Relaxed structures: As2Se3

In a sheet of As2Se3, one Se atom in 18 (site 3 of 3) was replaced by S or Sb. All runs used one cell of 30 atoms, in which the atoms and the in-plane lattice relaxed.

S substituting for Se (site 3 of 3) in a sheet of As2Se3, 1 in 18, relaxed in PBE (GPAW):
30
Lattice="9.7061 0 0 0 11.287 0 0 0 18.7934" pbc="T T F"
Se 7.009 0 6.511
Se 7.002 3.764 6.503
Se 7.002 7.523 6.503
As 5.732 5.644 7.643
Se 0.503 1.885 7.747
As 5.736 1.876 7.665
Se 0.503 9.402 7.747
As 5.736 9.411 7.665
Se 0.491 5.644 7.77
As 8.728 0 8.806
As 8.676 3.765 8.802
As 8.676 7.522 8.802
Se 3.567 0 8.989
Se 3.516 3.76 9.002
Se 3.516 7.528 9.002
Se 6.877 1.889 9.813
Se 6.878 5.644 9.796
Se 6.877 9.398 9.813
As 1.754 1.861 10.005
As 1.752 5.644 10.03
As 1.754 9.426 10.005
S 0.294 0 10.873
As 4.734 0 11.134
Se 0.224 3.741 11.051
As 4.703 3.754 11.14
Se 0.224 7.546 11.051
As 4.703 7.533 11.14
Se 3.454 1.871 12.297
Se 3.437 5.644 12.3
Se 3.454 9.416 12.297

Sb substituting for Se (site 3 of 3) in a sheet of As2Se3, 1 in 18, relaxed in PBE (GPAW):
30
Lattice="9.7251 0 0 0 11.2575 0 0 0 18.7934" pbc="T T F"
Se 6.896 0 6.383
Se 7.066 3.751 6.512
Se 7.066 7.506 6.512
As 5.722 1.86 7.572
As 5.722 9.397 7.572
Se 0.516 1.882 7.749
Se 0.517 5.629 7.719
As 5.739 5.629 7.699
Se 0.516 9.376 7.749
As 8.733 3.729 8.719
As 8.733 7.529 8.719
As 8.69 0 8.802
Se 3.532 0 9.014
Se 3.622 3.786 9.025
Se 3.622 7.471 9.025
Se 6.905 1.837 9.731
Se 6.905 9.421 9.731
Se 6.941 5.629 9.803
As 1.786 5.629 10.015
As 1.71 1.863 10.084
As 1.71 9.394 10.084
As 4.694 0 11.14
Se 0.274 3.763 11.054
Se 0.274 7.495 11.054
As 4.758 3.762 11.152
As 4.758 7.495 11.152
Sb 0.09 0 11.301
Se 3.403 1.884 12.272
Se 3.454 5.629 12.284
Se 3.403 9.374 12.272
